Relaxed structures: CsSnClI2

Biaxial strain was applied to CsSnClI2 in the (001) plane. Positive strain is tensile. Indices refer to the conventional cell of the ordered crystal (Pmmm). The atoms and the rest of the lattice relaxed, so that the only stress is the imposed one.

CsSnClI2 (Pmmm), -0.5% biaxial strain in the (001) plane, relaxed in PBEsol (GPAW):
{"group": "Pmmm", "cell": {"a": 4.492, "b": 5.406, "c": 8.314}, "sites": [["Cl", "1f", 0.5, 0.5, 0], ["Cs", "1h", 0.5, 0.5, 0.5], ["I", "2q", 0, 0, 0.2704], ["Sn", "1b", 0.5, 0, 0]]}

CsSnClI2 (Pmmm), +0.5% biaxial strain in the (001) plane, relaxed in PBEsol (GPAW):
{"group": "Pmmm", "cell": {"a": 4.537, "b": 5.46, "c": 8.252}, "sites": [["Cl", "1f", 0.5, 0.5, 0], ["Cs", "1h", 0.5, 0.5, 0.5], ["I", "2q", 0, 0, 0.2697], ["Sn", "1b", 0.5, 0, 0]]}

CsSnClI2 (Pmmm), +1% biaxial strain in the (001) plane, relaxed in PBEsol (GPAW):
{"group": "Pmmm", "cell": {"a": 4.56, "b": 5.488, "c": 8.222}, "sites": [["Cl", "1f", 0.5, 0.5, 0], ["Cs", "1h", 0.5, 0.5, 0.5], ["I", "2q", 0, 0, 0.2693], ["Sn", "1b", 0.5, 0, 0]]}

CsSnClI2 (Pmmm), +1% biaxial strain in the (001) plane, other dimensions held, relaxed in PBEsol (GPAW):
{"group": "Pmmm", "cell": {"a": 4.56, "b": 5.488, "c": 8.283}, "sites": [["Cl", "1f", 0.5, 0.5, 0], ["Cs", "1h", 0.5, 0.5, 0.5], ["I", "2q", 0, 0, 0.2687], ["Sn", "1b", 0.5, 0, 0]]}
